Relaxed structures: PbHgSe2

Biaxial strain was applied to a sheet of PbHgSe2 in its plane. Positive strain is tensile. Only the atoms relaxed in the strained cells.

A sheet of PbHgSe2, relaxed in r2SCAN (VASP):
4
Lattice="4.3114 0 0 -2.1557 3.7338 0 0 0 18.1268" pbc="T T F"
Se 2.156 1.245 6.477
Hg 0 0 7.133
Pb 0 0 10.275
Se 2.156 1.245 11.648

A sheet of PbHgSe2, relaxed in PBEsol (VASP):
4
Lattice="4.2806 0 0 -2.1403 3.7071 0 0 0 18.1268" pbc="T T F"
Se 2.14 1.236 6.503
Hg 0 0 7.189
Pb 0 0 10.234
Se 2.14 1.236 11.607

A sheet of PbHgSe2, relaxed in LDA (GPAW):
4
Lattice="4.226 0 0 -2.113 3.6598 0 0 0 18.1268" pbc="T T F"
Se 2.113 1.22 6.532
Hg 0 0 7.234
Pb 0 0 10.2
Se 2.113 1.22 11.566

A sheet of PbHgSe2, relaxed in PBEsol+D3 (SIESTA):
4
Lattice="4.2701 0 0 -2.1351 3.698 0 0 0 18.1268" pbc="T T F"
Se 2.135 1.233 6.466
Hg 0 0 7.236
Pb 0 0 10.207
Se 2.135 1.233 11.624

A sheet of PbHgSe2, -1.5% biaxial strain in its plane, relaxed in r2SCAN (VASP):
4
Lattice="4.2472 0 0 -2.1236 3.6782 0 0 0 18.1268" pbc="T T F"
Se 2.124 1.226 6.421
Hg 0 0 7.151
Pb 0 0 10.274
Se 2.124 1.226 11.686

A sheet of PbHgSe2, -1.5% biaxial strain in its plane, relaxed in PBEsol (VASP):
4
Lattice="4.2166 0 0 -2.1083 3.6517 0 0 0 18.1268" pbc="T T F"
Se 2.108 1.217 6.446
Hg 0 0 7.202
Pb 0 0 10.235
Se 2.108 1.217 11.65

A sheet of PbHgSe2, -1.5% biaxial strain in its plane, relaxed in LDA (GPAW):
4
Lattice="4.163 0 0 -2.0815 3.6053 0 0 0 18.1268" pbc="T T F"
Se 2.082 1.202 6.475
Hg 0 0 7.25
Pb 0 0 10.2
Se 2.082 1.202 11.607

A sheet of PbHgSe2, -0.75% biaxial strain in its plane, relaxed in r2SCAN (VASP):
4
Lattice="4.2796 0 0 -2.1398 3.7062 0 0 0 18.1268" pbc="T T F"
Se 2.14 1.235 6.449
Hg 0 0 7.142
Pb 0 0 10.274
Se 2.14 1.235 11.667

A sheet of PbHgSe2, -0.75% biaxial strain in its plane, relaxed in PBEsol (VASP):
4
Lattice="4.2487 0 0 -2.1244 3.6795 0 0 0 18.1268" pbc="T T F"
Se 2.124 1.227 6.474
Hg 0 0 7.195
Pb 0 0 10.234
Se 2.124 1.227 11.629

A sheet of PbHgSe2, -0.75% biaxial strain in its plane, relaxed in LDA (GPAW):
4
Lattice="4.1947 0 0 -2.0974 3.6327 0 0 0 18.1268" pbc="T T F"
Se 2.097 1.211 6.504
Hg 0 0 7.242
Pb 0 0 10.2
Se 2.097 1.211 11.587

A sheet of PbHgSe2, +0.75% biaxial strain in its plane, relaxed in r2SCAN (VASP):
4
Lattice="4.3442 0 0 -2.1721 3.7622 0 0 0 18.1268" pbc="T T F"
Se 2.172 1.254 6.507
Hg 0 0 7.13
Pb 0 0 10.272
Se 2.172 1.254 11.623

A sheet of PbHgSe2, +0.75% biaxial strain in its plane, relaxed in PBEsol (VASP):
4
Lattice="4.3129 0 0 -2.1565 3.7351 0 0 0 18.1268" pbc="T T F"
Se 2.156 1.245 6.53
Hg 0 0 7.183
Pb 0 0 10.234
Se 2.156 1.245 11.585

A sheet of PbHgSe2, +0.75% biaxial strain in its plane, relaxed in LDA (GPAW):
4
Lattice="4.2581 0 0 -2.1291 3.6876 0 0 0 18.1268" pbc="T T F"
Se 2.129 1.229 6.562
Hg 0 0 7.229
Pb 0 0 10.199
Se 2.129 1.229 11.543

A sheet of PbHgSe2, +1.5% biaxial strain in its plane, relaxed in r2SCAN (VASP):
4
Lattice="4.3766 0 0 -2.1883 3.7902 0 0 0 18.1268" pbc="T T F"
Se 2.188 1.263 6.534
Hg 0 0 7.123
Pb 0 0 10.272
Se 2.188 1.263 11.603

A sheet of PbHgSe2, +1.5% biaxial strain in its plane, relaxed in PBEsol (VASP):
4
Lattice="4.345 0 0 -2.1725 3.7629 0 0 0 18.1268" pbc="T T F"
Se 2.173 1.254 6.558
Hg 0 0 7.179
Pb 0 0 10.233
Se 2.173 1.254 11.563

A sheet of PbHgSe2, +1.5% biaxial strain in its plane, relaxed in LDA (GPAW):
4
Lattice="4.2898 0 0 -2.1449 3.7151 0 0 0 18.1268" pbc="T T F"
Se 2.145 1.238 6.589
Hg 0 0 7.223
Pb 0 0 10.199
Se 2.145 1.238 11.521

A sheet of PbHgSe2, +1.5% biaxial strain in its plane, relaxed in PBEsol+D3 (SIESTA):
4
Lattice="4.3346 0 0 -2.1673 3.7539 0 0 0 18.1268" pbc="T T F"
Se 2.167 1.251 6.524
Hg 0 0 7.221
Pb 0 0 10.206
Se 2.167 1.251 11.581
